Computed properties of Ta2W3Ge (Cmmm)

This crystal was built from V5Sn (Cmmm) by replacing 60% of the V by W in an ordered pattern, then replacing V by Ta, then replacing Sn by Ge.

How was it computed?
We optimised the atoms and lattice with plane-wave r2SCAN in VASP, keeping the symmetry. For comparison we relaxed it with PBEsol (GPAW), the machine-learned potential PET-OMAD-S and BEEF-vdW (VASP).

Computing times, on virtual CPUs of a shared Intel Xeon server
Method | k-points | One run
r2SCAN (VASP) | 9×9×11 | not given
PBEsol (GPAW) | 9×9×11 | 2.1 min on 6 CPUs
BEEF-vdW (VASP) | 9×9×11 | not given
PET-OMAD-S | n/a | under 1 s on 1 CPU
One run is the wall time to compute the 6-atom cell from scratch, at fixed geometry with those k-points, plus any analysis of its bands, orbitals and charges, which differs between methods.

BEEF-vdW is a GGA with nonlocal correlation for dispersion forces, fitted with surface chemistry in mind. The density of states is a broadened average over interpolated bands, and can be 20% or more from the value at the Fermi level itself.

Where are the atoms?
The crystal is orthorhombic (Cmmm). Its primitive cell in extended XYZ format, in Å:
6
Lattice="2.209 -6.6493 0 2.209 6.6493 0 0 0 3.3307" pbc="T T T"
W 0 0 0
W 2.209 -2.187 0
W 2.209 2.187 0
Ta 2.209 -4.477 1.665
Ta 2.209 4.477 1.665
Ge 2.209 0 1.665

What does the calculation predict?
Property | Method and value
Formation energy (eV/atom) | r2SCAN gives 0.057, PBEsol gives 0.031, PET-OMAD-S gives 0.068, BEEF-vdW gives 0.074
Volume per atom (Å³) | r2SCAN gives 16.31, PBEsol gives 16.04, PET-OMAD-S gives 16.00, BEEF-vdW gives 16.58
Density of states at E_F (states/eV per atom) | r2SCAN gives 0.47, PBEsol gives 0.53, BEEF-vdW gives 0.54

It has no band gap in r2SCAN, and the states at the Fermi level are mainly W d.

What is known of its stability?
At 0 K, PET-OMAD-S finds almost no stiffness against one strain. In r2SCAN it is unstable against its elements.